NbRe2Se2Te4 (P3m1)

NbRe2Se2Te4 was derived from TaMo2Se2Te4 (P3m1) by replacing Ta by Nb, then replacing Mo by Re.

Method
r2SCAN+rVV10: meta-GGA DFT, gave the structure
HSE06: hybrid DFT, at the r2SCAN+rVV10 geometry
rVV10: plane-wave DFT, relaxed for itself

Computing times, on virtual CPUs of a shared AMD EPYC server
Method | k-points | One run
r2SCAN+rVV10 | 10×10×2 | 1.7 min on 2 CPUs
rVV10 | 10×10×2 | 2.2 min on 1 CPU
r2SCAN | 10×10×2 | 2.2 min on 1 CPU
HSE06 | 10×10×2 | 3.4 min on 16 CPUs
One run is the wall time to compute the 9-atom cell from scratch, at fixed geometry with those k-points, plus any analysis of its bands, orbitals and charges, which differs between methods.

A machine-learned potential finds that this structure, once disturbed, distorts and gains at least 75 meV per atom. r2SCAN+rVV10 tends to overstate a metal's moments. HSE06 tends to make a metal's bands too wide and its moments too large, so a GGA is often nearer to measurement. The density of states is a broadened average over interpolated bands, and can be 20% or more from the value at the Fermi level itself. Bulk NbRe2Se2Te4 was computed with parallel spins. At its relaxed geometry under rVV10, the lower of two antiparallel starts ends within 15 meV per magnetic atom, so the true order is left open. That test may not hold for r2SCAN+rVV10, which finds much larger moments.

Structure
The crystal is trigonal (P3m1). Its primitive cell in POSCAR format:
NbRe2Se2Te4
1.0
3.5707 0 0
-1.7854 3.0923 0
0 0 20.5965
Se Re Te Nb
2 2 4 1
Direct
0.3333 0.6667 0.0786
0.3333 0.6667 0.9202
0 0 0.3502
0.3333 0.6667 0.6827
0 0 0.5992
0 0 0.7665
0.3333 0.6667 0.2666
0.3333 0.6667 0.434
0 0 0.9995

Properties
Formation energy (eV/atom): r2SCAN+rVV10 gives −0.215, rVV10 gives −0.081
Spin moment per atom (μB): r2SCAN+rVV10 gives 0.27, HSE06 gives 0.30, rVV10 gives 0.12
Volume per atom (Å³): r2SCAN+rVV10 gives 25.27, rVV10 gives 25.96
Density of states at E_F (states/eV per atom): r2SCAN+rVV10 gives 0.52, HSE06 gives 0.38, rVV10 gives 0.83

It has no band gap in r2SCAN+rVV10, and the states at the Fermi level are mainly Re d and Nb d. It has none in HSE06 either.

Stability
At 0 K, rVV10 finds a vibration that is very soft or unstable.